Relaxed structures: InAlPSb

Films of InAlPSb with (11-20) faces were cut to different thicknesses. Each has the bulk's composition, and bare surfaces. Indices refer to the conventional cell of the ordered crystal (R3m). The in-plane lattice was held at the bulk's, and all atoms relaxed.

InAlPSb (R3m), relaxed in PBEsol:
{"group": "R3m", "cell": {"a": 4.214, "c": 42.001}, "sites": [["Al", "3a", 0, 0, 0.2475], ["Al", "3a", 0, 0, 0.5101], ["In", "3a", 0, 0, 0.7512], ["In", "3a", 0, 0, 0.9893], ["P", "3a", 0, 0, 0.191], ["P", "3a", 0, 0, 0.929], ["Sb", "3a", 0, 0, 0.4467], ["Sb", "3a", 0, 0, 0.6852]]}

InAlPSb (R3m), relaxed in r2SCAN+rVV10:
{"group": "R3m", "cell": {"a": 4.221, "c": 42.063}, "sites": [["Al", "3a", 0, 0, 0.2475], ["Al", "3a", 0, 0, 0.5092], ["In", "3a", 0, 0, 0.7512], ["In", "3a", 0, 0, 0.99], ["P", "3a", 0, 0, 0.1911], ["P", "3a", 0, 0, 0.9294], ["Sb", "3a", 0, 0, 0.4463], ["Sb", "3a", 0, 0, 0.6853]]}

The (11-20) surface of InAlPSb (R3m), 4.2 Å film, relaxed in r2SCAN:
16
Lattice="14.2735 -0.0033 0 -1.2566 7.2319 0 0 0 15.1071" pbc="T T F"
Sb 9.406 0.436 5.948
Sb 12.323 5.474 5.883
P 5.683 2.16 6.711
P 2.083 3.722 6.678
In 9.754 5.645 7.095
Al 7.069 0.354 7.223
Al 3.474 2.003 7.405
In -0.349 3.697 7.377
In 0.279 0.081 7.73
Al 2.845 5.619 7.703
Al 6.44 3.97 7.884
In 10.383 2.029 8.012
P 2.711 0.106 8.429
P 5.054 5.776 8.396
Sb 12.951 1.858 9.224
Sb 8.778 4.052 9.159

The (11-20) surface of InAlPSb (R3m), 4.2 Å film, relaxed in PBEsol:
16
Lattice="14.2108 -0.0004 0 -1.2496 7.1919 0 0 0 15.1071" pbc="T T F"
Sb 9.36 0.394 5.94
Sb 12.262 5.453 5.898
P 2.074 3.721 6.63
P 5.657 2.146 6.655
In 9.718 5.607 7.137
Al 7.038 0.35 7.242
Al 3.459 2.009 7.405
In -0.338 3.692 7.381
In 0.287 0.096 7.726
Al 2.834 5.605 7.703
Al 6.413 3.946 7.865
In 10.342 2.011 7.97
P 2.699 0.125 8.477
P 5.032 5.742 8.452
Sb 12.887 1.857 9.209
Sb 8.735 3.99 9.167

The (11-20) surface of InAlPSb (R3m), 4.2 Å film, relaxed in r2SCAN+rVV10:
16
Lattice="14.2313 -0.0007 0 -1.2516 7.2032 0 0 0 15.1071" pbc="T T F"
Sb 9.382 0.432 5.942
Sb 12.284 5.449 5.881
P 5.668 2.157 6.697
P 2.073 3.711 6.666
In 9.729 5.624 7.104
Al 7.052 0.356 7.224
Al 3.463 1.998 7.403
In -0.351 3.68 7.381
In 0.275 0.078 7.726
Al 2.837 5.6 7.704
Al 6.426 3.958 7.883
In 10.355 2.023 8.004
P 2.699 0.109 8.442
P 5.042 5.758 8.41
Sb 12.91 1.848 9.226
Sb 8.756 4.034 9.165

The (11-20) surface of InAlPSb (R3m), 6.3 Å film, relaxed in r2SCAN:
24
Lattice="14.2735 -0.0033 0 -1.2566 7.2319 0 0 0 17.2143" pbc="T T F"
Sb 12.557 6.008 5.948
Sb 9.333 0.535 5.96
P 5.706 2.18 6.582
P 2.296 3.993 6.576
In 9.809 5.651 6.612
In -0.226 3.798 6.767
Al 6.916 0.201 7.022
Al 3.453 2.018 7.113
P 2.777 0.253 8.607
In 10.048 1.435 8.607
Sb 12.885 2.002 8.607
Al 6.143 3.42 8.607
Sb 8.797 3.947 8.607
Al 2.698 5.24 8.607
P 5.075 5.718 8.607
In -1.045 6.921 8.607
Al 3.453 2.018 10.102
Al 6.916 0.201 10.192
In -0.226 3.798 10.447
P 5.706 2.18 10.632
P 2.296 3.993 10.639
In 9.809 5.651 10.602
Sb 9.333 0.535 11.254
Sb 12.557 6.008 11.267

The (11-20) surface of InAlPSb (R3m), 6.3 Å film, relaxed in PBEsol:
24
Lattice="14.2108 -0.0004 0 -1.2496 7.1919 0 0 0 17.2143" pbc="T T F"
Sb 9.297 0.549 5.962
Sb 12.5 5.987 5.963
P 5.692 2.184 6.56
P 2.284 3.985 6.56
In 9.768 5.635 6.644
In -0.231 3.779 6.798
Al 6.894 0.207 7.045
Al 3.441 2.016 7.128
P 2.773 0.24 8.607
In 9.992 1.401 8.607
Sb 12.824 1.962 8.607
Al 6.098 3.383 8.607
Sb 8.75 3.914 8.607
Al 2.679 5.197 8.607
P 5.053 5.671 8.607
In -1.019 6.854 8.607
Al 3.441 2.016 10.086
Al 6.894 0.207 10.169
In -0.231 3.779 10.416
In 9.768 5.635 10.57
P 5.692 2.184 10.654
P 2.284 3.985 10.654
Sb 9.297 0.549 11.252
Sb 12.5 5.987 11.251

The (11-20) surface of InAlPSb (R3m), 6.3 Å film, relaxed in r2SCAN+rVV10:
24
Lattice="14.2313 -0.0007 0 -1.2516 7.2032 0 0 0 17.2143" pbc="T T F"
Sb 9.313 0.536 5.96
Sb 12.522 5.994 5.951
P 5.692 2.178 6.579
P 2.285 3.985 6.574
In 9.786 5.628 6.621
In -0.232 3.781 6.773
Al 6.899 0.2 7.02
Al 3.44 2.012 7.11
P 2.767 0.253 8.607
In 10.017 1.416 8.607
Sb 12.842 1.99 8.607
Al 6.126 3.408 8.607
Sb 8.776 3.926 8.607
Al 2.687 5.222 8.607
P 5.063 5.696 8.607
In -1.041 6.884 8.607
Al 3.44 2.012 10.104
Al 6.899 0.2 10.194
In -0.232 3.781 10.441
P 5.692 2.178 10.635
P 2.285 3.985 10.64
In 9.786 5.628 10.593
Sb 9.313 0.536 11.254
Sb 12.522 5.994 11.264

The (11-20) surface of InAlPSb (R3m), 8.4 Å film, relaxed in r2SCAN:
32
Lattice="14.2735 -0.0033 0 -1.2566 7.2319 0 0 0 19.3214" pbc="T T F"
Sb 9.259 0.485 5.816
Sb 12.554 5.984 5.757
In 9.827 5.734 6.62
P 5.704 2.176 6.712
P 2.335 4.009 6.676
In -0.191 3.91 6.837
Al 6.957 0.229 7.173
Al 3.475 2.05 7.318
In 10.188 1.609 8.258
In -1.023 7.037 8.325
Sb 12.967 2.104 8.619
Al 6.192 3.513 8.6
Sb 8.829 4.02 8.606
Al 2.699 5.305 8.624
P 2.777 0.284 8.704
P 5.077 5.765 8.714
P 5.705 2.15 10.607
P 2.149 3.9 10.617
Sb 9.457 0.404 10.715
Al 3.328 1.689 10.697
Sb 12.339 5.72 10.702
Al 5.564 7.129 10.721
In -0.395 3.421 10.996
In 9.559 5.225 11.063
Al 2.847 5.666 12.004
Al 6.329 3.845 12.149
In 0.437 0.294 12.484
P 2.963 0.393 12.645
P 5.076 5.791 12.61
In 10.456 2.118 12.702
Sb 8.631 4.101 13.505
Sb 13.183 2.369 13.565

The (11-20) surface of InAlPSb (R3m), 8.4 Å film, relaxed in PBEsol:
32
Lattice="14.2108 -0.0004 0 -1.2496 7.1919 0 0 0 19.3214" pbc="T T F"
Sb 9.217 0.485 5.814
Sb 12.493 5.95 5.765
P 5.689 2.177 6.693
P 2.329 3.997 6.66
In 9.789 5.719 6.659
In -0.19 3.898 6.88
Al 6.942 0.241 7.214
Al 3.467 2.05 7.356
In 10.143 1.597 8.244
In -1.017 6.993 8.314
Sb 12.905 2.089 8.645
Al 6.16 3.487 8.604
Sb 8.791 4 8.629
Al 2.679 5.264 8.628
P 2.759 0.268 8.719
P 5.052 5.721 8.729
P 5.677 2.125 10.593
P 2.134 3.864 10.602
Sb 9.416 0.404 10.692
Al 3.304 1.668 10.693
Sb 12.28 5.685 10.676
Al 5.536 7.082 10.717
In -0.392 3.397 11.007
In 9.518 5.193 11.077
Al 2.842 5.646 11.965
Al 6.317 3.837 12.108
In 0.435 0.302 12.441
P 5.064 5.773 12.628
P 2.954 0.401 12.661
In 10.414 2.123 12.663
Sb 8.592 4.081 13.507
Sb 13.118 2.354 13.557

The (11-20) surface of InAlPSb (R3m), 8.4 Å film, relaxed in r2SCAN+rVV10:
32
Lattice="14.2313 -0.0007 0 -1.2516 7.2032 0 0 0 19.3214" pbc="T T F"
Sb 9.238 0.484 5.815
Sb 12.517 5.968 5.762
In 9.805 5.714 6.638
P 5.69 2.173 6.706
P 2.324 4 6.673
In -0.197 3.896 6.851
Al 6.941 0.229 7.174
Al 3.463 2.043 7.316
In 10.159 1.596 8.256
In -1.019 7.006 8.325
Sb 12.925 2.095 8.63
Al 6.174 3.501 8.6
Sb 8.806 4.002 8.614
Al 2.689 5.285 8.624
P 2.767 0.283 8.709
P 5.064 5.743 8.719
P 5.69 2.142 10.603
P 2.141 3.885 10.612
Sb 9.432 0.401 10.707
Al 3.315 1.683 10.697
Sb 12.299 5.697 10.692
Al 5.549 7.103 10.721
In -0.393 3.405 10.996
In 9.533 5.198 11.065
Al 2.837 5.644 12.005
Al 6.315 3.83 12.147
In 0.429 0.294 12.47
P 2.95 0.398 12.648
P 5.065 5.775 12.615
In 10.431 2.112 12.683
Sb 8.612 4.085 13.506
Sb 13.143 2.366 13.56

The (11-20) surface of InAlPSb (R3m), 10.5 Å film, relaxed in r2SCAN:
40
Lattice="14.2735 -0.0033 0 -1.2566 7.2319 0 0 0 21.4285" pbc="T T F"
Sb 12.601 6.082 5.732
Sb 9.216 0.518 5.811
In 9.839 5.781 6.492
In -0.158 3.967 6.721
P 2.37 4.042 6.745
P 5.721 2.18 6.78
Al 6.956 0.219 7.224
Al 3.497 2.072 7.374
In 10.157 1.622 8.27
In -0.983 7.08 8.336
Sb 12.955 2.12 8.415
Sb 8.806 4.035 8.419
Al 6.182 3.504 8.697
Al 2.705 5.306 8.729
P 2.8 0.302 8.764
P 5.071 5.752 8.779
Sb 9.429 0.407 10.714
Al 3.298 1.712 10.714
P 5.695 2.189 10.714
In -0.365 3.452 10.714
P 2.197 3.965 10.714
In 9.711 5.308 10.714
Sb 12.462 5.818 10.714
Al 5.542 7.143 10.714
P 5.071 5.752 12.65
P 2.8 0.302 12.664
Al 6.182 3.504 12.731
Al 2.705 5.306 12.7
Sb 12.955 2.12 13.014
Sb 8.806 4.035 13.01
In -0.983 7.08 13.092
In 10.157 1.622 13.159
Al 3.497 2.072 14.055
Al 6.956 0.219 14.205
P 5.721 2.18 14.649
In -0.158 3.967 14.707
P 2.37 4.042 14.683
In 9.839 5.781 14.936
Sb 9.216 0.518 15.618
Sb 12.601 6.082 15.696

The (11-20) surface of InAlPSb (R3m), 10.5 Å film, relaxed in PBEsol:
40
Lattice="14.2108 -0.0004 0 -1.2496 7.1919 0 0 0 21.4285" pbc="T T F"
Sb 9.178 0.534 5.822
Sb 12.545 6.062 5.753
In 9.803 5.776 6.527
P 2.364 4.027 6.736
P 5.712 2.182 6.77
In -0.161 3.955 6.759
Al 6.946 0.231 7.269
Al 3.493 2.069 7.412
In 10.108 1.609 8.281
In -0.972 7.03 8.344
Sb 12.893 2.1 8.428
Sb 8.766 4.019 8.425
Al 6.15 3.477 8.709
Al 2.685 5.264 8.735
P 2.786 0.284 8.776
P 5.046 5.706 8.789
Sb 9.376 0.404 10.714
Al 3.273 1.693 10.714
P 5.664 2.166 10.714
In -0.366 3.424 10.714
P 2.182 3.929 10.714
In 9.671 5.28 10.714
Sb 12.41 5.789 10.714
Al 5.504 7.098 10.714
P 5.046 5.706 12.64
P 2.786 0.284 12.652
Al 6.15 3.477 12.72
Al 2.685 5.264 12.693
Sb 12.893 2.1 13.001
Sb 8.766 4.019 13.004
In 10.108 1.609 13.148
In -0.972 7.03 13.084
Al 3.493 2.069 14.017
Al 6.946 0.231 14.16
P 5.712 2.182 14.659
In -0.161 3.955 14.67
P 2.364 4.027 14.692
In 9.803 5.776 14.901
Sb 9.178 0.534 15.606
Sb 12.545 6.062 15.676

The (11-20) surface of InAlPSb (R3m), 10.5 Å film, relaxed in r2SCAN+rVV10:
40
Lattice="14.2313 -0.0007 0 -1.2516 7.2032 0 0 0 21.4285" pbc="T T F"
Sb 12.565 6.069 5.742
Sb 9.197 0.52 5.817
In 9.819 5.763 6.512
In -0.166 3.952 6.736
P 2.358 4.032 6.745
P 5.709 2.178 6.778
Al 6.94 0.218 7.227
Al 3.486 2.064 7.373
In 10.127 1.61 8.279
In -0.98 7.049 8.343
Sb 12.911 2.111 8.425
Sb 8.783 4.019 8.426
Al 6.165 3.491 8.702
Al 2.694 5.286 8.731
P 2.79 0.301 8.769
P 5.057 5.729 8.783
Sb 9.401 0.401 10.714
Al 3.286 1.706 10.714
P 5.68 2.18 10.714
In -0.363 3.432 10.714
P 2.19 3.948 10.714
In 9.69 5.284 10.714
Sb 12.429 5.796 10.714
Al 5.525 7.115 10.714
P 5.057 5.729 12.646
P 2.79 0.301 12.659
Al 6.165 3.491 12.727
Al 2.694 5.286 12.697
Sb 12.911 2.111 13.003
Sb 8.783 4.019 13.002
In 10.127 1.61 13.15
In -0.98 7.049 13.086
Al 3.486 2.064 14.055
Al 6.94 0.218 14.202
P 5.709 2.178 14.65
In -0.166 3.952 14.693
P 2.358 4.032 14.683
In 9.819 5.763 14.916
Sb 9.197 0.52 15.611
Sb 12.565 6.069 15.686
